TiNb2N3 (P-3m1)

The starting structure is that of NbN (Fm-3m), with 1/3 of the Nb replaced by Ti in one ordered arrangement.

VASP relaxed the cell in PBEsol, with PBE PAW potentials (N, Ti_sv, Nb_sv), a 520 eV cutoff, Gaussian smearing of 0.1 eV. A copy was also relaxed with the machine-learned potential SevenNet-l3i5.

Computing times, on virtual CPUs of a shared server
Method | k-points | One run
PBEsol (VASP) | 15×15×5 | 2.6 min on 1 CPU
MS2 (VASP) | 15×15×5 | 5 min on 2 CPUs
SevenNet-l3i5 | n/a | under 1 s on 1 CPU
One run is the wall time to compute the 6-atom cell from scratch, at fixed geometry with those k-points, plus any analysis of its bands, orbitals and charges, which differs between methods.

A machine-learned potential finds that this structure, once disturbed, distorts and gains at least 28 meV per atom. The density of states is a broadened average over interpolated bands, and can be 20% or more from the value at the Fermi level itself.

Formation energy (eV/atom): PBEsol gives −1.467, SevenNet-l3i5 gives −1.214
Volume per atom (Å³): PBEsol gives 10.10, SevenNet-l3i5 gives 10.59
Bulk modulus (GPa): SevenNet-l3i5 gives 274
Density of states at E_F (states/eV per atom): PBEsol gives 0.45

It has no band gap in PBEsol, and the states at the Fermi level are mainly Nb d and Ti d.

At 0 K, SevenNet-l3i5 finds it unstable, with imaginary vibration in a supercell of 24 atoms (down to 101i cm⁻¹).

The crystal is trigonal (P-3m1). Its primitive cell in extended XYZ format, in Å:
6
Lattice="3.034 0 0 -1.517 2.6275 0 0 0 7.6017" pbc="T T T"
N 0 1.752 6.425
N 0 0 3.801
N 1.517 0.876 1.176
Ti 0 0 0
Nb 1.517 0.876 5.116
Nb 0 1.752 2.485